Relaxed structures: In3GaP2As2

In In3GaP2As2, every P atom was replaced by N or Sb. Each began in the structure of In3GaP2As2, and the atoms and the lattice relaxed within its symmetry.

In3GaSb2As2 (Pmm2), relaxed in PBEsol (VASP):
{"group": "Pmm2", "cell": {"a": 4.377, "b": 4.395, "c": 12.434}, "sites": [["As", "1d", 0.5, 0.5, 0.5126], ["As", "1d", 0.5, 0.5, 0.9955], ["Ga", "1b", 0, 0.5, 0.6172], ["In", "1b", 0, 0.5, 0.1166], ["In", "1c", 0.5, 0, 0.392], ["In", "1c", 0.5, 0, 0.8756], ["Sb", "1a", 0, 0, 0.2538], ["Sb", "1a", 0, 0, 0.7367]]}
